CaNi2Si (Pmmn)

CaNi2Si was built from BaNi2Si (Pmmn) by replacing Ba by Ca.

How was it computed?
Structure relaxed by r2SCAN in a DFT program. Relaxed separately: the hybrid HSE06, PBEsol and the machine-learned potential PET-OMat-S.

Computing times, on virtual CPUs of a shared AMD EPYC server
Method | k-points | One run
r2SCAN | 10×6×7 | 81 s on 1 CPU
PBEsol | 10×6×7 | 59 s on 1 CPU
r2SCAN+rVV10 | 10×6×7 | 49 s on 1 CPU
HSE06 | 8×5×6 | 2.6 min on 4 CPUs
PET-OMat-S | n/a | under 1 s on 1 CPU
One run is the wall time to compute the 8-atom cell from scratch, at fixed geometry with those k-points, plus any analysis of its bands, orbitals and charges, which differs between methods.

The properties listed below are for a state with no moment on Ni. HSE06 tends to make a metal's bands too wide and its moments too large, so a GGA is often nearer to measurement. The density of states is a broadened average over interpolated bands, and can be 20% or more from the value at the Fermi level itself.

Where are the atoms?
The crystal is orthorhombic (Pmmn). Its primitive cell in POSCAR format:
CaNi2Si
1.0
3.9495 0 0
0 6.3675 0
0 0 5.3462
Si Ni Ca
2 4 2
Direct
0.5 0 0.3909
0 0.5 0.6091
0.5 0.3116 0.6114
0 0.1884 0.3886
0.5 0.6884 0.6114
0 0.8116 0.3886
0.5 0.5 0.1236
0 0 0.8764

What is known of its stability?
At 0 K, r2SCAN finds no imaginary vibration at the zone centre.

What does the calculation predict?
Property | r2SCAN | HSE06 | PBEsol | PET-OMat-S
Formation energy (eV/atom) | −0.547 | −0.557 | −0.565 | −0.531
Volume per atom (Å³) | 16.81 | 16.77 | 16.52 | 16.93
Bulk modulus (GPa) | n/a | n/a | 80 | 72
Density of states at E_F (states/eV per atom) | 0.40 | 0.27 | 0.45 | n/a
Shear modulus (GPa) | n/a | n/a | 35 | 30
Debye temperature from elasticity (K) | n/a | n/a | 360 | 333
Highest phonon at Γ (cm⁻¹) | 415 | 396 | 418 | 407

It has no band gap in r2SCAN, and the states at the Fermi level are mainly Ni d and Si p. It has none in HSE06 either.

What has been measured?
A sample of this composition has been made, with a cell that fits P63/mmc (quoted by crystallography.io entry 1534602, 2002).